Relaxed structures: Mo6BiSe8

In Mo6BiSe8, one Mo atom in 12 was replaced by Ti or W. All runs used one cell of 30 atoms, in which the atoms and the lattice relaxed.

Mo6BiSe8 (R-3), relaxed in r2SCAN+rVV10:
{"group": "R-3", "cell": {"a": 9.548, "c": 11.846}, "sites": [["Bi", "3a", 0, 0, 0], ["Mo", "18f", 0.0148, 0.8467, 0.4063], ["Se", "6c", 0, 0, 0.2395], ["Se", "18f", 0.0007, 0.3722, 0.7488]]}

Mo6BiSe8 (R-3), relaxed in HSE06:
{"group": "R-3", "cell": {"a": 9.546, "c": 11.818}, "sites": [["Bi", "3a", 0, 0, 0], ["Mo", "18f", 0.0154, 0.848, 0.4069], ["Se", "6c", 0, 0, 0.2402], ["Se", "18f", 0.0004, 0.6267, 0.2515]]}

Ti substituting for Mo in Mo6BiSe8 (R-3), 1 in 12, relaxed in r2SCAN (doubtful: the cells may differ in a second way, such as a distortion that only some of them made, so their differences needn't come from the stated change):
30
Lattice="9.8264 -0.1245 0.1255 -5.0228 8.5644 -0.1787 0.0324 5.5554 7.7387" pbc="T T T"
Bi 9.327 0.335 0.172
Ti -0.916 7.258 0.573
Mo 1.524 5.499 0.838
Se -3.002 5.896 0.828
Se 1.649 8.081 0.813
Se 1.264 2.837 0.894
Mo -0.88 4.336 0.864
Se 4.875 2.726 1.16
Se 4.942 8.332 2.692
Se -1.242 8.266 2.846
Se 3.046 5.308 2.908
Mo 0.682 4.176 3.005
Mo -1.524 5.641 2.985
Mo 0.885 6.847 3.017
Se 8.118 2.953 3.095
Bi 4.607 3.123 3.951
Mo 4.047 7.092 4.697
Mo 6.441 8.219 4.707
Mo 4.212 9.726 4.681
Se -3.181 10.942 4.655
Se 6.196 5.553 4.802
Se 1.914 8.636 4.757
Se 0.018 5.551 4.991
Se 0.01 11.193 6.616
Se -1.899 8.217 6.695
Se 3.179 5.84 6.777
Se 3.651 11.09 6.813
Mo 5.574 6.916 6.893
Mo 3.369 8.449 6.883
Mo 5.749 9.612 6.922

Ti substituting for Mo in Mo6BiSe8 (R-3), 1 in 12, relaxed in PBEsol:
30
Lattice="9.403 -0.0129 0.0047 -4.7123 8.2568 -0.0623 -0.0036 5.4429 7.8241" pbc="T T T"
Bi 9.264 0.067 0.007
Ti -0.74 7.091 0.669
Mo -0.865 4.211 0.839
Mo 1.517 5.318 0.83
Se 1.7 7.863 0.887
Se 1.206 2.716 0.955
Se 6.47 5.793 0.958
Se 4.709 2.737 1.089
Se 4.702 8.217 2.759
Se 2.981 5.11 2.928
Se -1.205 8.195 2.894
Se 7.656 3.037 2.965
Mo 0.67 4.045 3.06
Mo -1.522 5.591 3.083
Mo 0.903 6.708 3.059
Bi -0.03 10.957 3.901
Mo 3.813 6.945 4.702
Mo 6.24 8.063 4.722
Mo 4.041 9.616 4.71
Se 1.729 8.541 4.823
Se -2.949 10.632 4.837
Se 5.904 5.454 4.852
Se 0.05 5.43 5.016
Se -0.048 10.999 6.706
Se 2.949 5.798 6.787
Se -1.729 7.894 6.838
Se 3.493 10.946 6.829
Mo 3.163 8.345 6.95
Mo 5.355 6.782 6.964
Mo 5.583 9.471 6.966

Ti substituting for Mo in Mo6BiSe8 (R-3), 1 in 12, relaxed in HSE06 (doubtful: the cells may differ in a second way, such as a distortion that only some of them made, so their differences needn't come from the stated change):
30
Lattice="9.8425 -0.1443 0.1544 -5.0488 8.5374 -0.2046 0.0444 5.5201 7.6753" pbc="T T T"
Bi 9.292 0.357 0.214
Ti -0.95 7.227 0.537
Mo 1.519 5.471 0.834
Se -2.995 5.856 0.805
Se 1.649 8.048 0.791
Se 1.26 2.83 0.883
Mo -0.879 4.311 0.866
Se 4.856 2.703 1.172
Se 4.967 8.276 2.668
Se -1.215 8.195 2.82
Se 3.049 5.294 2.871
Mo -1.513 5.593 2.945
Mo 0.68 4.154 2.978
Mo 0.893 6.8 2.981
Se 8.159 2.908 3.11
Bi 4.524 3.17 3.908
Se -3.195 10.889 4.602
Mo 4.07 7.047 4.66
Mo 6.443 8.161 4.687
Se 1.948 8.573 4.712
Mo 4.235 9.651 4.657
Se 6.204 5.512 4.764
Se 0.008 5.527 4.947
Se -1.92 8.185 6.634
Se 0.025 11.125 6.572
Se 3.184 5.793 6.719
Mo 5.575 6.869 6.844
Mo 3.387 8.388 6.83
Se 3.668 11.016 6.774
Mo 5.748 9.541 6.881

W substituting for Mo in Mo6BiSe8 (R-3), 1 in 12, relaxed in r2SCAN (doubtful: the cells may differ in a second way, such as a distortion that only some of them made, so their differences needn't come from the stated change):
30
Lattice="9.6186 -0.0037 0.01 -4.8124 8.4486 0.0308 0.0062 5.6655 7.9134" pbc="T T T"
Mo -0.88 4.347 0.899
Mo 1.531 5.507 0.885
W -0.675 7.008 0.886
Se 1.252 2.848 1.001
Se 6.615 5.92 0.971
Se 1.751 8.075 0.986
Se 4.805 2.776 1.138
Se 4.795 8.425 2.866
Se 7.853 3.14 3.024
Se 3.007 5.315 3.016
Se -1.243 8.374 2.985
Mo 0.668 4.217 3.113
Mo -1.526 5.74 3.091
Mo 0.855 6.904 3.12
Bi 4.88 3.177 3.946
Mo 6.343 8.343 4.84
Mo 3.931 7.173 4.863
Se 1.804 8.731 4.934
Mo 4.134 9.831 4.856
Se -3.044 10.9 4.939
Se 6.065 5.685 4.955
Se 0.007 5.591 5.093
Se -0.013 11.281 6.814
Se 3.041 5.973 6.984
Se -1.795 8.167 6.952
Se 3.565 11.193 6.972
Mo 5.477 7.06 7.069
Mo 3.281 8.57 7.055
Mo 5.665 9.74 7.074
Bi 0.041 6.034 7.908

W substituting for Mo in Mo6BiSe8 (R-3), 1 in 12, relaxed in PBEsol:
30
Lattice="9.4643 -0.0009 -0.0029 -4.7329 8.1952 0.0017 -0.0029 5.4634 7.8604" pbc="T T T"
Mo -0.89 4.194 0.848
Mo 1.543 5.324 0.848
W -0.651 6.86 0.848
Se 1.202 2.72 0.975
Se 6.485 5.801 0.967
Se 1.771 7.876 0.972
Se 4.735 2.733 1.103
Se 4.724 8.19 2.824
Se -1.204 8.211 2.949
Se 7.691 3.052 2.958
Se 2.973 5.13 2.962
Mo 0.653 4.057 3.086
Mo -1.543 5.599 3.086
Mo 0.887 6.73 3.086
Bi 4.735 2.75 3.919
Mo 3.843 6.925 4.782
Mo 6.269 8.057 4.775
Mo 4.073 9.595 4.775
Se 5.933 5.452 4.905
Se 1.755 8.523 4.902
Se -2.961 10.601 4.898
Se 0.002 5.459 5.036
Se -0.004 10.926 6.749
Se 2.958 5.78 6.899
Se -1.759 7.865 6.885
Se 3.527 10.936 6.885
Mo 5.385 6.79 7.016
Mo 3.189 8.329 7.013
Mo 5.616 9.461 7.008
Bi -0.009 5.478 7.857

W substituting for Mo in Mo6BiSe8 (R-3), 1 in 12, relaxed in r2SCAN+rVV10:
30
Lattice="9.5448 0.0035 -0.0052 -4.7693 8.2797 0.0055 -0.0022 5.5239 7.8974" pbc="T T T"
Mo -0.874 4.249 0.868
Mo 1.536 5.393 0.868
W -0.66 6.906 0.865
Se 1.229 2.751 0.982
Se 6.543 5.855 0.961
Se 1.77 7.96 0.971
Se 4.779 2.762 1.111
Se 4.762 8.272 2.835
Se 7.769 3.077 2.977
Se 3.004 5.191 2.984
Se -1.225 8.286 2.959
Mo 0.664 4.121 3.091
Mo -1.532 5.643 3.084
Mo 0.872 6.787 3.091
Bi 4.793 2.832 3.935
Mo 3.896 7.011 4.821
Mo 6.305 8.159 4.807
Mo 4.107 9.668 4.815
Se 5.999 5.518 4.923
Se 1.766 8.597 4.923
Se -2.991 10.711 4.92
Se 0.007 5.507 5.064
Se -0.008 11.049 6.783
Se 2.992 5.835 6.94
Se -1.764 7.962 6.921
Se 3.546 11.042 6.925
Mo 5.435 6.892 7.033
Mo 3.238 8.405 7.034
Mo 5.643 9.553 7.028
Bi -0.007 5.592 7.892

W substituting for Mo in Mo6BiSe8 (R-3), 1 in 12, relaxed in HSE06 (doubtful: the cells may differ in a second way, such as a distortion that only some of them made, so their differences needn't come from the stated change):
30
Lattice="9.5129 -0.0064 0.0178 -4.762 8.4363 0.0246 0.0109 5.6543 7.8742" pbc="T T T"
Bi 0 0.385 0.005
W -0.68 7.019 0.847
Mo -0.876 4.342 0.903
Mo 1.497 5.48 0.897
Se -2.971 5.932 0.94
Se 1.221 2.839 1.015
Se 1.721 8.051 0.977
Se 4.736 2.771 1.134
Se -1.208 8.353 2.937
Se 4.754 8.406 2.855
Se 7.777 3.138 3.029
Se 2.984 5.276 3.016
Mo 0.676 4.191 3.108
Mo -1.477 5.734 3.062
Mo 0.865 6.874 3.112
Bi 4.859 3.205 3.928
Mo 3.882 7.171 4.844
Mo 6.283 8.328 4.825
Mo 4.093 9.804 4.84
Se 6.003 5.682 4.932
Se 1.766 8.725 4.909
Se -2.981 10.861 4.907
Se 0.053 5.551 5.063
Se -0.051 11.275 6.782
Se 2.975 5.985 6.949
Se -1.758 8.154 6.914
Se 3.521 11.162 6.945
Mo 5.413 7.052 7.033
Mo 3.233 8.555 7.018
Mo 5.606 9.707 7.035
